Relaxed structures: Ca3NBi

In Ca3NBi, a fraction x of the Ca atoms was replaced by Mg. Every composition used one cell of 10 atoms with 6 of these sites, and the atoms and the lattice relaxed.

Ca3NBi (Pm-3m), relaxed in r2SCAN (VASP):
{"group": "Pm-3m", "cell": {"a": 4.895}, "sites": [["Bi", "1a", 0, 0, 0], ["Ca", "3c", 0, 0.5, 0.5], ["N", "1b", 0.5, 0.5, 0.5]]}

Ca3NBi (Pm-3m), relaxed in PBEsol+D3 (SIESTA):
{"group": "Pm-3m", "cell": {"a": 4.811}, "sites": [["Bi", "1a", 0, 0, 0], ["Ca", "3c", 0, 0.5, 0.5], ["N", "1b", 0.5, 0.5, 0.5]]}

Ca2MgNBi (P4/mmm), relaxed in r2SCAN (VASP):
{"group": "P4/mmm", "cell": {"a": 4.946, "c": 4.35}, "sites": [["Bi", "1a", 0, 0, 0], ["Ca", "2e", 0, 0.5, 0.5], ["Mg", "1c", 0.5, 0.5, 0], ["N", "1d", 0.5, 0.5, 0.5]]}

Ca2MgNBi (P4/mmm), relaxed in LDA (GPAW):
{"group": "P4/mmm", "cell": {"a": 4.837, "c": 4.291}, "sites": [["Bi", "1a", 0, 0, 0], ["Ca", "2e", 0, 0.5, 0.5], ["Mg", "1c", 0.5, 0.5, 0], ["N", "1d", 0.5, 0.5, 0.5]]}

CaMg2NBi (P4/mmm), relaxed in PBEsol+D3 (SIESTA):
{"group": "P4/mmm", "cell": {"a": 4.421, "c": 4.793}, "sites": [["Bi", "1a", 0, 0, 0], ["Ca", "1c", 0.5, 0.5, 0], ["Mg", "2e", 0, 0.5, 0.5], ["N", "1d", 0.5, 0.5, 0.5]]}

CaMg5N2Bi2 (I4/mmm), relaxed in PBEsol (VASP):
{"group": "I4/mmm", "cell": {"a": 6.248, "c": 9.147}, "sites": [["Bi", "4c", 0, 0.5, 0], ["Ca", "2b", 0, 0, 0.5], ["Mg", "2a", 0, 0, 0], ["Mg", "8f", 0.25, 0.25, 0.25], ["N", "4e", 0, 0, 0.2369]]}

CaMg5N2Bi2 (I4/mmm), relaxed in LDA (GPAW):
{"group": "I4/mmm", "cell": {"a": 6.178, "c": 9.046}, "sites": [["Bi", "4c", 0, 0.5, 0], ["Ca", "2b", 0, 0, 0.5], ["Mg", "2a", 0, 0, 0], ["Mg", "8f", 0.25, 0.25, 0.25], ["N", "4e", 0, 0, 0.2367]]}

Mg3NBi (Pm-3m), relaxed in LDA (GPAW):
{"group": "Pm-3m", "cell": {"a": 4.341}, "sites": [["Bi", "1a", 0, 0, 0], ["Mg", "3c", 0, 0.5, 0.5], ["N", "1b", 0.5, 0.5, 0.5]]}
